Relaxed structures: In3Ga3P2As4

In In3Ga3P2As4, one As atom in 8 (site 3 of 4) was replaced by Si, S or Se. All runs used one cell of 24 atoms, in which the atoms and the lattice relaxed.

In3Ga3P2As4 (P1), relaxed in r2SCAN+D3(BJ):
24
Lattice="-0.0006 8.1699 0 -2.3706 4.0851 6.6983 10.6627 -2.0432 -0.0013" pbc="T T T"
P 7.088 -0.001 0.009
P 7.087 4.084 0.009
Ga 7.072 -0.001 2.444
Ga 7.072 4.084 2.444
In 3.603 2.042 2.469
In -0.011 4.085 2.52
In 3.603 6.127 2.469
In -0.012 8.17 2.52
As 9.33 0 3.286
As 9.33 4.084 3.286
As 6.025 2.042 3.387
As 6.024 6.127 3.387
As 2.386 4.085 3.487
As 2.385 8.17 3.487
In -1.136 6.128 5.85
In -1.136 10.213 5.85
Ga 2.445 4.085 5.935
Ga 5.829 6.127 5.89
Ga 2.445 8.169 5.935
Ga 5.829 10.212 5.89
P 1.322 6.127 6.622
P 1.321 10.212 6.622
As 8.168 6.127 6.656
As 8.167 10.212 6.656

Si substituting for As (site 3 of 4) in In3Ga3P2As4 (P1), 1 in 8, relaxed in r2SCAN:
24
Lattice="-0.0009 8.0854 -0.0003 -2.4198 4.0427 6.7618 10.7861 -2.0227 -0.0358" pbc="T T T"
P 7.159 -0.003 0
P 7.156 4.042 -0.013
Ga 7.149 -0.006 2.435
Ga 7.141 4.045 2.441
In 3.644 2.103 2.46
In 3.635 5.982 2.458
In -0.003 8.088 2.545
In 0.055 4.043 2.556
As 9.415 0.011 3.288
As 9.413 4.031 3.281
As 6.074 2.013 3.398
As 6.063 6.068 3.397
Si 2.374 4.041 3.548
As 2.417 8.087 3.493
Ga 2.463 4.041 5.93
In -1.153 6.076 5.896
Ga 5.868 6.059 5.921
In -1.152 10.095 5.901
Ga 5.875 10.109 5.924
Ga 2.443 8.085 5.966
P 1.317 6.059 6.676
As 8.214 6.063 6.704
P 1.316 10.11 6.677
As 8.237 10.106 6.693

Si substituting for As (site 3 of 4) in In3Ga3P2As4 (P1), 1 in 8, relaxed in PBEsol:
24
Lattice="-0.0011 8.0494 -0.0002 -2.4147 4.0248 6.7443 10.7523 -2.0139 -0.0395" pbc="T T T"
P 7.134 -0.003 -0.002
P 7.131 4.024 -0.014
Ga 7.123 -0.007 2.423
In 3.631 2.098 2.447
Ga 7.113 4.028 2.429
In 3.619 5.951 2.445
In 0.062 4.025 2.546
In 0.005 8.053 2.541
As 9.385 0.013 3.276
As 9.384 4.011 3.268
As 6.052 2.003 3.39
As 6.038 6.041 3.388
Si 2.367 4.022 3.543
As 2.417 8.051 3.482
Ga 2.452 4.023 5.919
In -1.147 6.048 5.879
Ga 5.841 6.032 5.904
Ga 2.432 8.049 5.95
In -1.146 10.051 5.884
Ga 5.851 10.064 5.908
P 1.309 6.032 6.657
As 8.186 6.036 6.682
P 1.308 10.065 6.657
As 8.209 10.061 6.675

Si substituting for As (site 3 of 4) in In3Ga3P2As4 (P1), 1 in 8, relaxed in r2SCAN+D3(BJ):
24
Lattice="-0.0009 8.0413 -0.0003 -2.4088 4.0207 6.7303 10.738 -2.0117 -0.0353" pbc="T T T"
P 7.127 -0.003 0.001
P 7.124 4.02 -0.012
Ga 7.114 -0.007 2.423
In 3.628 2.094 2.448
Ga 7.106 4.023 2.429
In 3.618 5.948 2.446
In 0.057 4.021 2.542
In 0.002 8.045 2.534
As 9.371 0.012 3.272
As 9.369 4.009 3.264
As 6.048 2.002 3.385
As 6.035 6.035 3.384
Si 2.363 4.018 3.536
As 2.41 8.043 3.478
Ga 2.454 4.019 5.906
In -1.144 6.042 5.868
Ga 5.839 6.025 5.894
Ga 2.434 8.041 5.939
In -1.144 10.041 5.873
Ga 5.848 10.054 5.897
P 1.312 6.026 6.644
P 1.311 10.055 6.645
As 8.175 6.029 6.671
As 8.198 10.051 6.662

S substituting for As (site 3 of 4) in In3Ga3P2As4 (P1), 1 in 8, relaxed in r2SCAN:
24
Lattice="0.0037 8.2581 0.0001 -2.3915 4.128 6.7445 10.6992 -2.0597 -0.0245" pbc="T T T"
P 7.128 4.131 -0.008
Ga 7.056 0.016 2.417
Ga 7.103 4.119 2.42
In 3.623 2.035 2.461
In -0.018 4.122 2.526
In 3.647 6.229 2.467
In -0.03 8.26 2.514
As 9.355 0.005 3.285
As 9.387 4.129 3.293
As 6.039 2.087 3.4
As 6.074 6.179 3.405
S 2.408 4.134 3.513
As 2.375 8.258 3.516
In -1.161 6.182 5.896
Ga 5.826 6.201 5.934
In -1.163 10.331 5.895
Ga 5.812 10.32 5.922
Ga 2.423 4.133 6.033
Ga 2.456 8.258 5.995
P 1.31 6.21 6.64
P 1.312 10.31 6.641
As 8.17 2.069 6.665
P 4.72 4.134 6.716
As 8.209 6.195 6.675

S substituting for As (site 3 of 4) in In3Ga3P2As4 (P1), 1 in 8, relaxed in PBEsol:
24
Lattice="0.0038 8.2286 0.0006 -2.3859 4.1137 6.7221 10.6646 -2.0522 -0.0281" pbc="T T T"
P 7.105 4.116 -0.011
Ga 7.023 0.018 2.4
In 3.609 2.03 2.45
Ga 7.078 4.103 2.406
In -0.006 4.106 2.524
In 3.636 6.205 2.457
In -0.03 8.232 2.505
As 9.319 0.006 3.27
As 9.357 4.113 3.278
As 6.019 2.081 3.389
As 6.06 6.156 3.396
S 2.405 4.119 3.502
As 2.365 8.229 3.506
In -1.157 6.161 5.877
Ga 5.802 6.179 5.917
In -1.159 10.293 5.875
Ga 5.786 10.284 5.903
Ga 2.411 4.118 6.004
Ga 2.445 8.229 5.978
As 8.141 2.063 6.637
P 1.301 6.189 6.615
P 1.304 10.273 6.617
P 4.703 4.12 6.688
As 8.18 6.174 6.651

S substituting for As (site 3 of 4) in In3Ga3P2As4 (P1), 1 in 8, relaxed in r2SCAN+D3(BJ):
24
Lattice="0.0045 8.2185 -0.0003 -2.3786 4.1077 6.7102 10.6447 -2.0487 -0.0239" pbc="T T T"
P 7.092 4.111 -0.008
Ga 7.017 0.018 2.403
In 3.604 2.027 2.447
Ga 7.066 4.099 2.406
In -0.01 4.101 2.517
In 3.631 6.199 2.453
In -0.028 8.22 2.5
As 9.306 0.007 3.267
As 9.339 4.108 3.275
As 6.009 2.078 3.384
As 6.048 6.15 3.389
S 2.4 4.115 3.5
As 2.365 8.218 3.5
In -1.154 6.152 5.866
Ga 5.795 6.171 5.905
In -1.155 10.28 5.864
Ga 5.779 10.271 5.891
Ga 2.41 4.113 6.003
Ga 2.444 8.218 5.967
As 8.126 2.06 6.629
P 1.304 6.18 6.605
As 8.166 6.167 6.643
P 1.308 10.261 6.606
P 4.697 4.115 6.681

Se substituting for As (site 3 of 4) in In3Ga3P2As4 (P1), 1 in 8, relaxed in r2SCAN:
24
Lattice="0.0023 8.2869 -0.0008 -2.396 4.1421 6.7691 10.734 -2.0687 -0.0182" pbc="T T T"
P 7.145 0.004 -0.002
P 7.15 4.144 -0.001
Ga 7.101 0.007 2.449
Ga 7.116 4.14 2.437
In 3.67 1.996 2.455
In -0.105 4.141 2.49
In 3.679 6.295 2.454
In -0.019 8.286 2.518
As 9.402 4.158 3.312
As 9.395 8.275 3.312
As 6.077 2.085 3.42
As 6.089 6.207 3.418
Se 2.402 4.147 3.519
As 2.386 8.287 3.534
In -1.158 6.197 5.918
In -1.159 10.373 5.92
Ga 5.839 6.221 5.952
Ga 2.471 8.285 6.021
Ga 5.831 10.354 5.951
Ga 2.441 4.145 6.121
As 8.201 2.074 6.696
P 1.321 6.228 6.669
As 8.23 6.216 6.673
P 1.323 10.346 6.668

Se substituting for As (site 3 of 4) in In3Ga3P2As4 (P1), 1 in 8, relaxed in PBEsol:
24
Lattice="0.0022 8.2567 -0.0005 -2.3909 4.1273 6.7469 10.7001 -2.0613 -0.0221" pbc="T T T"
P 7.123 0.004 -0.006
P 7.129 4.129 -0.003
Ga 7.071 0.007 2.433
In 3.657 1.99 2.443
Ga 7.09 4.125 2.423
In 3.667 6.271 2.444
In -0.097 4.126 2.485
In -0.018 8.256 2.509
As 9.371 4.143 3.298
As 9.362 8.244 3.297
As 6.058 2.078 3.41
As 6.072 6.183 3.409
Se 2.398 4.132 3.508
As 2.376 8.257 3.524
In -1.154 6.174 5.9
Ga 5.815 6.198 5.934
In -1.155 10.336 5.901
Ga 5.805 10.317 5.931
Ga 2.461 8.255 6.005
Ga 2.429 4.13 6.095
P 1.313 6.207 6.644
As 8.202 6.193 6.645
P 1.314 10.308 6.643
As 8.171 2.067 6.667

Se substituting for As (site 3 of 4) in In3Ga3P2As4 (P1), 1 in 8, relaxed in r2SCAN+D3(BJ):
24
Lattice="0.0032 8.2478 -0.0014 -2.3826 4.1218 6.7341 10.6782 -2.0578 -0.0172" pbc="T T T"
P 7.109 0.005 -0.002
P 7.114 4.125 -0.001
Ga 7.062 0.008 2.435
In 3.651 1.988 2.441
Ga 7.078 4.121 2.424
In 3.662 6.266 2.44
In -0.098 4.12 2.479
In -0.016 8.246 2.504
As 9.353 4.139 3.294
As 9.347 8.237 3.294
As 6.047 2.076 3.405
As 6.061 6.178 3.403
Se 2.393 4.129 3.505
As 2.376 8.248 3.518
In -1.151 6.167 5.887
Ga 5.807 6.191 5.922
In -1.15 10.323 5.889
Ga 5.798 10.305 5.92
Ga 2.458 8.246 5.992
Ga 2.428 4.125 6.092
P 1.316 6.2 6.632
As 8.186 6.187 6.638
P 1.319 10.296 6.631
As 8.157 2.065 6.66
